Relaxed structures: CuSbTe

In CuSbTe, one Te atom in 8 was replaced by P, Cl or Br. All runs used one cell of 24 atoms, in which the atoms and the lattice relaxed.

CuSbTe (P213), relaxed in HSE06:
{"group": "P2_13", "cell": {"a": 6.537}, "sites": [["Cu", "4a", 0.0005, 0.4995, 0.5005], ["Sb", "4a", 0.1269, 0.8731, 0.3731], ["Te", "4a", 0.125, 0.625, 0.875]]}

P substituting for Te in CuSbTe (P213), 1 in 8, relaxed in r2SCAN:
{"group": "R3", "cell": {"a": 9.162, "c": 22.595}, "sites": [["Cu", "3a", 0, 0, 0.4995], ["Cu", "3a", 0, 0, 0.9993], ["Cu", "9b", 0.0303, 0.5151, 0.4983], ["Cu", "9b", 0.1672, 0.3367, 0.3337], ["P", "3a", 0, 0, 0.8112], ["Sb", "3a", 0, 0, 0.1838], ["Sb", "3a", 0, 0, 0.6975], ["Sb", "9b", 0.0032, 0.2492, 0.9368], ["Sb", "9b", 0.0097, 0.2568, 0.4381], ["Te", "3a", 0, 0, 0.3116], ["Te", "9b", 0.0001, 0.7502, 0.0633], ["Te", "9b", 0.0834, 0.6695, 0.2289]]}

P substituting for Te in CuSbTe (P213), 1 in 8, relaxed in PBEsol:
{"group": "R3", "cell": {"a": 9.015, "c": 22.332}, "sites": [["Cu", "3a", 0, 0, 0.0001], ["Cu", "3a", 0, 0, 0.5006], ["Cu", "9b", 0.0309, 0.5182, 0.4981], ["Cu", "9b", 0.1675, 0.8317, 0.3332], ["P", "3a", 0, 0, 0.8119], ["Sb", "3a", 0, 0, 0.1812], ["Sb", "3a", 0, 0, 0.6956], ["Sb", "9b", 0.009, 0.2525, 0.9374], ["Sb", "9b", 0.016, 0.2599, 0.439], ["Te", "3a", 0, 0, 0.313], ["Te", "9b", 0.0848, 0.6691, 0.7297], ["Te", "9b", 0.0852, 0.6736, 0.2285]]}

P substituting for Te in CuSbTe (P213), 1 in 8, relaxed in HSE06:
{"group": "R3", "cell": {"a": 9.148, "c": 22.543}, "sites": [["Cu", "3a", 0, 0, 0], ["Cu", "3a", 0, 0, 0.5002], ["Cu", "9b", 0.029, 0.5175, 0.498], ["Cu", "9b", 0.1667, 0.8308, 0.3332], ["P", "3a", 0, 0, 0.8125], ["Sb", "3a", 0, 0, 0.1845], ["Sb", "3a", 0, 0, 0.6996], ["Sb", "9b", 0.0022, 0.2493, 0.9362], ["Sb", "9b", 0.0089, 0.2576, 0.4378], ["Te", "3a", 0, 0, 0.3119], ["Te", "9b", 0.0009, 0.7512, 0.0631], ["Te", "9b", 0.0839, 0.6699, 0.2288]]}

Cl substituting for Te in CuSbTe (P213), 1 in 8, relaxed in r2SCAN:
{"group": "R3", "cell": {"a": 9.343, "c": 22.247}, "sites": [["Cl", "3a", 0, 0, 0.2011], ["Cu", "3a", 0, 0, 0.0012], ["Cu", "3a", 0, 0, 0.5012], ["Cu", "9b", 0.0041, 0.4988, 0.9994], ["Cu", "9b", 0.0192, 0.5079, 0.4987], ["Sb", "3a", 0, 0, 0.3143], ["Sb", "3a", 0, 0, 0.8079], ["Sb", "9b", 0.0822, 0.4107, 0.2274], ["Sb", "9b", 0.0879, 0.4166, 0.7314], ["Te", "3a", 0, 0, 0.6815], ["Te", "9b", 0.0844, 0.67, 0.1047], ["Te", "9b", 0.0852, 0.6681, 0.6028]]}

Cl substituting for Te in CuSbTe (P213), 1 in 8, relaxed in PBEsol:
{"group": "R3", "cell": {"a": 9.156, "c": 22.05}, "sites": [["Cl", "3a", 0, 0, 0.1968], ["Cu", "3a", 0, 0, 0.4999], ["Cu", "3a", 0, 0, 0.999], ["Cu", "9b", 0.0011, 0.4987, 0.9999], ["Cu", "9b", 0.0064, 0.5029, 0.4995], ["Sb", "3a", 0, 0, 0.317], ["Sb", "3a", 0, 0, 0.8145], ["Sb", "9b", 0.0874, 0.4089, 0.2266], ["Sb", "9b", 0.0906, 0.4142, 0.7292], ["Te", "3a", 0, 0, 0.6838], ["Te", "9b", 0.0014, 0.7498, 0.9365], ["Te", "9b", 0.002, 0.7505, 0.4381]]}

Cl substituting for Te in CuSbTe (P213), 1 in 8, relaxed in HSE06:
{"group": "R3", "cell": {"a": 9.341, "c": 22.188}, "sites": [["Cl", "3a", 0, 0, 0.2025], ["Cu", "3a", 0, 0, 0.0006], ["Cu", "3a", 0, 0, 0.5002], ["Cu", "9b", 0.0032, 0.5019, 0.9996], ["Cu", "9b", 0.0182, 0.51, 0.4993], ["Sb", "3a", 0, 0, 0.3141], ["Sb", "3a", 0, 0, 0.8049], ["Sb", "9b", 0.081, 0.4107, 0.2275], ["Sb", "9b", 0.0865, 0.4152, 0.7321], ["Te", "3a", 0, 0, 0.6791], ["Te", "9b", 0.0851, 0.671, 0.1048], ["Te", "9b", 0.0871, 0.6691, 0.6028]]}

Br substituting for Te in CuSbTe (P213), 1 in 8, relaxed in r2SCAN:
{"group": "R3", "cell": {"a": 9.34, "c": 22.36}, "sites": [["Br", "3a", 0, 0, 0.195], ["Cu", "3a", 0, 0, 0.0009], ["Cu", "3a", 0, 0, 0.5013], ["Cu", "9b", 0.0026, 0.4977, 0.9995], ["Cu", "9b", 0.0158, 0.5054, 0.499], ["Sb", "3a", 0, 0, 0.3177], ["Sb", "3a", 0, 0, 0.8102], ["Sb", "9b", 0.0834, 0.4133, 0.2278], ["Sb", "9b", 0.0872, 0.4156, 0.7302], ["Te", "3a", 0, 0, 0.6839], ["Te", "9b", 0.0841, 0.6678, 0.603], ["Te", "9b", 0.0852, 0.6698, 0.1042]]}

Br substituting for Te in CuSbTe (P213), 1 in 8, relaxed in PBEsol:
{"group": "R3", "cell": {"a": 9.14, "c": 22.188}, "sites": [["Br", "3a", 0, 0, 0.1883], ["Cu", "3a", 0, 0, 0.4999], ["Cu", "3a", 0, 0, 0.9983], ["Cu", "9b", 0.002, 0.4999, 0.4998], ["Cu", "9b", 0.1658, 0.335, 0.3332], ["Sb", "3a", 0, 0, 0.3242], ["Sb", "3a", 0, 0, 0.8166], ["Sb", "9b", 0.0882, 0.4107, 0.227], ["Sb", "9b", 0.0906, 0.4133, 0.7278], ["Te", "3a", 0, 0, 0.6862], ["Te", "9b", 0.0029, 0.7509, 0.4377], ["Te", "9b", 0.003, 0.7494, 0.9367]]}

Br substituting for Te in CuSbTe (P213), 1 in 8, relaxed in HSE06:
{"group": "R3", "cell": {"a": 9.348, "c": 22.247}, "sites": [["Br", "3a", 0, 0, 0.1969], ["Cu", "3a", 0, 0, 0.0002], ["Cu", "3a", 0, 0, 0.5001], ["Cu", "9b", 0.0018, 0.5009, 0.9998], ["Cu", "9b", 0.0149, 0.5074, 0.4995], ["Sb", "3a", 0, 0, 0.3172], ["Sb", "3a", 0, 0, 0.8075], ["Sb", "9b", 0.0824, 0.4139, 0.2279], ["Sb", "9b", 0.0854, 0.4146, 0.7307], ["Te", "3a", 0, 0, 0.6818], ["Te", "9b", 0.0857, 0.6709, 0.1044], ["Te", "9b", 0.0858, 0.6686, 0.6032]]}
